Magnetic moments of Ag2NiInF7 (Imma)

The starting structure is Materials Project mp-1212006.

Method
VASP relaxed the atoms and the lattice in PBE+U, with PBE PAW potentials (F, Ni_pv, Ag, In_d), a 520 eV cutoff, Gaussian smearing of 0.05 eV, U = 6.2 eV on Ni d and 4×4×4 k-points along the computed cell's own vectors. r2SCAN was run once at that geometry, with no U, from the same starting spins. The spins are collinear and spin–orbit coupling is left out, so no moment has an orbital part. An atom's moment is the part within a sphere round it, so the atoms' moments needn't add up to the cell's. In a test, such moments on V to Ni lay typically 0.2 to 0.4 μB from measured ordered moments. In a test, a search of spin orders like the one below ended with antiparallel spins for three in four known antiferromagnets, and with parallel ones for seven in eight ferromagnets.

Computing times, on virtual CPUs of a shared server
Method | k-points | Work | Runs | Total CPU time
PBE+U (VASP) | 4×4×4 | 1 cell of 22 atoms, relaxed | 5 | 5.8 h
r2SCAN (VASP) | 4×4×4 | 1 cell of 22 atoms, fixed geometry | 1 | 2.4 h
A total includes any relaxation, mostly from another method's geometry, and further runs for band edges, spin states, other properties or references, whose cells and meshes can differ.

The PBE+U formation energy is against the pure elements, each relaxed by the same method but with no U on Ni. It includes the fitted corrections of Wang et al. (2021) that the Materials Project uses: −0.462 eV for each F and −2.541 eV for each Ni. In a test on known compounds, such values lay typically 0.05 eV per atom from measured enthalpies, and over 0.18 in one case of ten. It doesn't show whether the crystal is stable against other compounds.

Results
Property | Method and value
Net spin moment of the 22-atom cell | PBE+U gives 0.00 μB, r2SCAN gives 0.00 μB
Formation energy | PBE+U gives −2.125 eV/atom
Volume | PBE+U gives 14.84 Å³ per atom

In PBE+U the state given has antiparallel spins that cancel, and a gap at the computed k-points. Its spins started with sizes of 3 μB on Ni. The crystal was first relaxed from a start with parallel spins, and one other pattern of signs was then tried at that geometry. That lay 10 meV per atom of Ni below the first state, so it was relaxed in its turn and is the one given. The first had parallel spins, with a net moment of 4.00 μB for this cell. An order that wasn't tried may lie lower. The relaxation kept the symmetry of the atoms and their starting spins. Any distortions of under 0.02 Å were then averaged out.

Structure
The crystal is orthorhombic (Imma). Its 22-atom cell in POSCAR format:
Ag2NiInF7
1.0
-3.7962 5.3923 3.9868
3.7962 -5.3923 3.9868
3.7962 5.3923 -3.9868
F Ni Ag In
14 2 4 2
Direct
0.3308 0.7305 0.6002
0.6303 0.7305 0.8998
0.0485 0.6371 0.8259
0.3113 0.2226 0.6741
0.3113 0.6371 0.0887
0.0485 0.2226 0.4113
0.9515 0.7774 0.5887
0.6887 0.3629 0.9113
0.6887 0.7774 0.3259
0.9515 0.3629 0.1741
0.0715 0.8215 0.25
0.6692 0.2695 0.3998
0.3697 0.2695 0.1002
0.9285 0.1785 0.75
0 0 0.5
0 0.5 0
0.5 0 0.5
0 0 0
0.5 0.5 0.5
0.5 0 0
0 0.5 0.5
0.5 0.5 0

Spin moments in μB, in the same order of atoms:
PBE+U: 0.00 0.00 −0.02 0.02 −0.02 0.02 0.02 −0.02 0.02 −0.02 0.00 0.00 0.00 0.00 1.84 −1.84 0.00 0.00 0.00 0.00 0.00 0.00
r2SCAN: 0.00 0.00 −0.03 0.03 −0.03 0.03 0.03 −0.03 0.03 −0.03 0.00 0.00 0.00 0.00 1.76 −1.76 0.00 0.00 0.00 0.00 0.00 0.00

Experiment
The measured lattice constant a is 7.499 Å (quoted by Cai et al., 2009), while PBE+U gives 7.592 Å. The measured lattice constant c is 7.822 Å (quoted by Cai et al., 2009), while PBE+U gives 7.974 Å. The measured lattice constant b is 10.622 Å (quoted by Cai et al., 2009), while PBE+U gives 10.785 Å.